Relaxed structures: SiO2

A uniaxial stress strained SiO2 along [111]. Positive strain is tensile. The atoms and the rest of the lattice relaxed, so that the only stress is the imposed one.

SiO2 (Fd-3m), +1.5% uniaxial strain along [111], relaxed in r2SCAN (VASP):
{"group": "R-3m", "cell": {"a": 5.214, "c": 13.014}, "sites": [["O", "3b", 0, 0, 0.5], ["O", "9e", 0, 0.5, 0], ["Si", "6c", 0, 0, 0.376]]}

SiO2 (Fd-3m), +1.5% uniaxial strain along [111], relaxed in PBEsol (VASP):
{"group": "R-3m", "cell": {"a": 5.237, "c": 13.074}, "sites": [["O", "3b", 0, 0, 0.5], ["O", "9e", 0, 0.5, 0], ["Si", "6c", 0, 0, 0.376]]}

SiO2 (Fd-3m), +3% uniaxial strain along [111], relaxed in r2SCAN (VASP):
{"group": "R-3m", "cell": {"a": 5.194, "c": 13.207}, "sites": [["O", "3b", 0, 0, 0.5], ["O", "9e", 0, 0.5, 0], ["Si", "6c", 0, 0, 0.3769]]}

SiO2 (Fd-3m), +3% uniaxial strain along [111], relaxed in PBEsol (VASP):
{"group": "R-3m", "cell": {"a": 5.217, "c": 13.267}, "sites": [["O", "3a", 0, 0, 0], ["O", "9d", 0, 0.5, 0.5], ["Si", "6c", 0, 0, 0.123]]}

SiO2 (Fd-3m), +4.5% uniaxial strain along [111], relaxed in r2SCAN (VASP):
{"group": "R-3m", "cell": {"a": 5.174, "c": 13.399}, "sites": [["O", "3b", 0, 0, 0.5], ["O", "9e", 0, 0.5, 0], ["Si", "6c", 0, 0, 0.3778]]}

SiO2 (Fd-3m), +4.5% uniaxial strain along [111], relaxed in PBEsol (VASP):
{"group": "R-3m", "cell": {"a": 5.196, "c": 13.46}, "sites": [["O", "3a", 0, 0, 0], ["O", "9d", 0, 0.5, 0.5], ["Si", "6c", 0, 0, 0.1222]]}

SiO2 (Fd-3m), +4.5% uniaxial strain along [111], other dimensions held, relaxed in r2SCAN (VASP):
{"group": "R-3m", "cell": {"a": 5.235, "c": 13.399}, "sites": [["O", "3a", 0, 0, 0], ["O", "9d", 0, 0.5, 0.5], ["Si", "6c", 0, 0, 0.1229]]}

SiO2 (Fd-3m), +4.5% uniaxial strain along [111], other dimensions held, relaxed in PBEsol (VASP):
{"group": "R-3m", "cell": {"a": 5.258, "c": 13.46}, "sites": [["O", "3a", 0, 0, 0], ["O", "9d", 0, 0.5, 0.5], ["Si", "6c", 0, 0, 0.1228]]}
